Relaxed structures: Mn5Ga

In Mn5Ga, every Mn atom was replaced by Ti, Co, Cu or Re. Each began in the structure of Mn5Ga, and the atoms and the lattice relaxed within its symmetry.

Cu5Ga (Cmmm), relaxed in PBEsol:
{"group": "Cmmm", "cell": {"a": 3.64, "b": 10.664, "c": 3.646}, "sites": [["Cu", "2a", 0, 0, 0], ["Cu", "4i", 0, 0.3307, 0], ["Cu", "4j", 0, 0.1671, 0.5], ["Ga", "2c", 0, 0.5, 0.5]]}
